Relaxed structures: CsAg2Br3

In CsAg2Br3, one Br atom in 12 (4-fold site) was replaced by S or Cl. All runs used one cell of 24 atoms, in which the atoms and the lattice relaxed.

CsAg2Br3 (Cmcm), relaxed in r2SCAN (VASP):
{"group": "Cmcm", "cell": {"a": 10.584, "b": 13.565, "c": 5.817}, "sites": [["Ag", "8e", 0.1804, 0, 0], ["Br", "4c", 0, 0.1109, 0.25], ["Br", "8g", 0.2034, 0.3633, 0.25], ["Cs", "4c", 0, 0.2919, 0.75]]}

S substituting for Br (4-fold site) in CsAg2Br3 (Cmcm), 1 in 12, spin-polarized, relaxed in r2SCAN (VASP):
{"group": "Imm2", "cell": {"a": 10.399, "b": 11.823, "c": 13.21}, "sites": [["Ag", "8e", 0.1366, 0.1278, 0.9816], ["Ag", "8e", 0.1777, 0.377, 0.0107], ["Br", "2b", 0, 0.5, 0.8882], ["Br", "4c", 0.2073, 0, 0.6526], ["Br", "4c", 0.2076, 0.5, 0.6048], ["Br", "4d", 0, 0.2597, 0.1287], ["Br", "8e", 0.2039, 0.2423, 0.3705], ["Cs", "2a", 0, 0, 0.2873], ["Cs", "2b", 0, 0.5, 0.3316], ["Cs", "4d", 0, 0.2556, 0.6967], ["S", "2a", 0, 0, 0.8761]]}

S substituting for Br (4-fold site) in CsAg2Br3 (Cmcm), 1 in 12, spin-polarized, relaxed in PBEsol (VASP):
{"group": "Imm2", "cell": {"a": 10.255, "b": 11.576, "c": 12.918}, "sites": [["Ag", "8e", 0.137, 0.1284, 0.9801], ["Ag", "8e", 0.1819, 0.376, 0.0116], ["Br", "2b", 0, 0.5, 0.8925], ["Br", "4c", 0.2062, 0, 0.6559], ["Br", "4c", 0.2075, 0.5, 0.6053], ["Br", "4d", 0, 0.2615, 0.1287], ["Br", "8e", 0.2025, 0.2415, 0.3677], ["Cs", "2a", 0, 0, 0.2835], ["Cs", "2b", 0, 0.5, 0.3338], ["Cs", "4d", 0, 0.2567, 0.6999], ["S", "2a", 0, 0, 0.8731]]}

Cl substituting for Br (4-fold site) in CsAg2Br3 (Cmcm), 1 in 12, relaxed in r2SCAN (VASP):
{"group": "Imm2", "cell": {"a": 10.58, "b": 11.614, "c": 13.475}, "sites": [["Ag", "8e", 0.1773, 0.1249, 0.9979], ["Ag", "8e", 0.182, 0.3751, 0.0003], ["Br", "2b", 0, 0.5, 0.8897], ["Br", "4c", 0.2028, 0.5, 0.634], ["Br", "4c", 0.2034, 0, 0.6387], ["Br", "4d", 0, 0.2499, 0.1108], ["Br", "8e", 0.2039, 0.2503, 0.3619], ["Cl", "2a", 0, 0, 0.8956], ["Cs", "2a", 0, 0, 0.2907], ["Cs", "2b", 0, 0.5, 0.2949], ["Cs", "4d", 0, 0.2475, 0.711]]}

Cl substituting for Br (4-fold site) in CsAg2Br3 (Cmcm), 1 in 12, relaxed in PBEsol (VASP):
{"group": "Imm2", "cell": {"a": 10.432, "b": 11.401, "c": 13.223}, "sites": [["Ag", "8e", 0.1812, 0.1249, 0.9989], ["Ag", "8e", 0.1843, 0.375, 0.9993], ["Br", "2b", 0, 0.5, 0.8908], ["Br", "4c", 0.2021, 0.5, 0.6373], ["Br", "4c", 0.2022, 0, 0.639], ["Br", "4d", 0, 0.2501, 0.1086], ["Br", "8e", 0.2028, 0.2512, 0.36], ["Cl", "2a", 0, 0, 0.8993], ["Cs", "2a", 0, 0, 0.2883], ["Cs", "2b", 0, 0.5, 0.29], ["Cs", "4d", 0, 0.2464, 0.7146]]}
